Relaxed structures: Cu2CdGeSe4

In Cu2CdGeSe4, a fraction x of the Se atoms was replaced by S. Every composition used one cell of 8 atoms with 4 of these sites, and the atoms and the lattice relaxed.

Cu2CdGeSe4 (I-4), relaxed in SOGGA (VASP):
{"group": "I-4", "cell": {"a": 5.63, "c": 11.348}, "sites": [["Cd", "2b", 0, 0, 0.5], ["Cu", "2a", 0, 0, 0], ["Cu", "2d", 0, 0.5, 0.75], ["Ge", "2c", 0, 0.5, 0.25], ["Se", "8g", 0.2291, 0.2323, 0.8686]]}

Cu2CdGeSe4 (I-4), relaxed in PBEsol+D3 (GPAW):
{"group": "I-4", "cell": {"a": 5.599, "c": 11.273}, "sites": [["Cd", "2b", 0, 0, 0.5], ["Cu", "2a", 0, 0, 0], ["Cu", "2d", 0, 0.5, 0.75], ["Ge", "2c", 0, 0.5, 0.25], ["Se", "8g", 0.2302, 0.2336, 0.8692]]}

Cu2CdGeSe4 (I-4), relaxed in r2SCANh (our DFT code):
{"group": "I-4", "cell": {"a": 5.69, "c": 11.419}, "sites": [["Cd", "2b", 0, 0, 0.5], ["Cu", "2a", 0, 0, 0], ["Cu", "2d", 0, 0.5, 0.75], ["Ge", "2c", 0, 0.5, 0.25], ["Se", "8g", 0.2289, 0.7634, 0.1324]]}

Cu2CdGeSe4 (I-4), relaxed in vdW-DF-C09 (SIESTA):
{"group": "I-4", "cell": {"a": 5.672, "c": 11.54}, "sites": [["Cd", "2b", 0, 0, 0.5], ["Cu", "2a", 0, 0, 0], ["Cu", "2d", 0, 0.5, 0.75], ["Ge", "2c", 0, 0.5, 0.25], ["Se", "8g", 0.2281, 0.2357, 0.8698]]}

Cu2CdGeSe3S (P1), relaxed in PBEsol (our DFT code):
8
Lattice="-2.7993 2.8124 5.6234 2.8089 -2.7787 5.6113 2.7754 2.7548 -5.6064" pbc="T T T"
Se 1.264 1.301 -1.477
S 1.271 4.267 1.507
Cu 2.714 -0.054 2.736
Ge 0.016 2.837 2.805
Se 1.529 1.505 4.139
Cd -0.039 0.076 5.652
Cu -2.713 2.742 5.698
Se 1.519 -1.477 7.067

Cu2CdGeSe3S (P1), relaxed in r2SCANh (our DFT code):
8
Lattice="-2.8176 2.8337 5.645 2.829 -2.7982 5.633 2.7962 2.7768 -5.6273" pbc="T T T"
Se 1.318 1.291 -1.498
S 1.259 4.258 1.53
Cu 2.735 -0.052 2.749
Ge 0.017 2.856 2.814
Se 1.5 1.54 4.143
Cd -0.039 0.076 5.672
Cu -2.73 2.765 5.719
Se 1.552 -1.445 7.107

Cu2CdGeSe2S2 (P1), relaxed in PBEsol (our DFT code):
8
Lattice="-2.7682 2.7735 5.562 2.7324 -2.7323 5.5234 2.7674 2.7316 -5.5414" pbc="T T T"
Se 1.274 1.275 -1.44
Cu 0.01 5.347 0.018
Cu 2.616 0.039 2.761
Ge 0.06 2.782 2.783
S 1.473 1.507 4.058
Cd -0.005 0.127 5.545
Se 1.472 -1.467 6.976
S -1.491 1.502 7.037

Cu2CdGeSe2S2 (P1), relaxed in SOGGA (VASP):
8
Lattice="-2.7574 2.7642 5.5474 2.7222 -2.7208 5.508 2.7567 2.7201 -5.5257" pbc="T T T"
Se 1.268 1.267 -1.437
Cu 0.009 5.323 0.019
Cu 2.608 0.04 2.753
Ge 0.061 2.773 2.776
S 1.467 1.507 4.042
Cd -0.005 0.131 5.53
Se 1.47 -1.461 6.958
S -1.489 1.497 7.024

Cu2CdGeSe2S2 (P1), relaxed in PBEsol+D3 (GPAW):
8
Lattice="-2.7489 2.7509 5.5163 2.7113 -2.7107 5.4774 2.7486 2.7104 -5.4961" pbc="T T T"
Se 1.27 1.269 -1.426
Cu 0.009 5.317 0.017
Cu 2.605 0.036 2.737
Ge 0.056 2.758 2.76
S 1.456 1.49 4.027
Cd -0.007 0.124 5.499
Se 1.456 -1.453 6.915
S -1.478 1.482 6.976

Cu2CdGeSe2S2 (P1), relaxed in r2SCANh (our DFT code):
8
Lattice="-2.7893 2.7952 5.5882 2.7552 -2.7519 5.5495 2.7893 2.7519 -5.5666" pbc="T T T"
Se 1.328 1.264 -1.46
Cu 0.013 5.391 0.019
S 1.265 4.223 1.522
Cu 2.641 0.04 2.775
Ge 0.058 2.8 2.796
S 1.445 1.542 4.063
Cd -0.007 0.129 5.571
Se 1.505 -1.436 7.019

Cu2CdGeSe2S2 (P1), relaxed in vdW-DF-C09 (SIESTA):
8
Lattice="-2.7778 2.7912 5.6189 2.7432 -2.7423 5.5768 2.7767 2.7412 -5.5943" pbc="T T T"
Se 1.271 1.297 -1.443
Cu 0.017 5.345 0.018
Se 4.251 1.266 1.435
Cu 2.612 0.052 2.786
Ge 0.059 2.801 2.814
S 1.482 1.503 4.108
Cd -0.006 0.141 5.604
S -1.478 1.522 7.104

Cu2CdGeSeS3 (P1), relaxed in r2SCANh (our DFT code):
8
Lattice="-2.7752 2.743 5.5142 2.7334 -2.7458 5.4948 2.7499 2.7205 -5.5156" pbc="T T T"
Se 1.292 1.237 -1.459
S 1.214 4.131 1.462
Cu 2.689 0.056 2.669
Ge 0.018 2.706 2.739
S 1.425 1.481 3.994
Cd 0.04 0.051 5.542
Cu 2.634 2.636 5.566
S 1.502 -1.429 6.966

Cu2CdGeS4 (I-4), relaxed in PBEsol (our DFT code):
{"group": "I-4", "cell": {"a": 5.358, "c": 10.818}, "sites": [["Cd", "2b", 0, 0, 0.5], ["Cu", "2a", 0, 0, 0], ["Cu", "2d", 0, 0.5, 0.75], ["Ge", "2c", 0, 0.5, 0.25], ["S", "8g", 0.2286, 0.768, 0.1331]]}

Cu2CdGeS4 (I-4), relaxed in SOGGA (VASP):
{"group": "I-4", "cell": {"a": 5.336, "c": 10.789}, "sites": [["Cd", "2b", 0, 0, 0.5], ["Cu", "2a", 0, 0, 0], ["Cu", "2d", 0, 0.5, 0.75], ["Ge", "2c", 0, 0.5, 0.25], ["S", "8g", 0.2279, 0.768, 0.1335]]}

Cu2CdGeS4 (I-4), relaxed in PBEsol+D3 (GPAW):
{"group": "I-4", "cell": {"a": 5.323, "c": 10.746}, "sites": [["Cd", "2b", 0, 0, 0.5], ["Cu", "2a", 0, 0, 0], ["Cu", "2d", 0, 0.5, 0.75], ["Ge", "2c", 0, 0.5, 0.25], ["S", "8g", 0.2295, 0.7674, 0.1328]]}

Cu2CdGeS4 (I-4), relaxed in r2SCANh (our DFT code):
{"group": "I-4", "cell": {"a": 5.403, "c": 10.879}, "sites": [["Cd", "2b", 0, 0, 0.5], ["Cu", "2a", 0, 0, 0], ["Cu", "2d", 0, 0.5, 0.75], ["Ge", "2c", 0, 0.5, 0.25], ["S", "8g", 0.2249, 0.7606, 0.1344]]}

Cu2CdGeS4 (I-4), relaxed in vdW-DF-C09 (SIESTA):
{"group": "I-4", "cell": {"a": 5.384, "c": 10.891}, "sites": [["Cd", "2b", 0, 0, 0.5], ["Cu", "2a", 0, 0, 0], ["Cu", "2d", 0, 0.5, 0.75], ["Ge", "2c", 0, 0.5, 0.25], ["S", "8g", 0.2306, 0.2309, 0.8678]]}
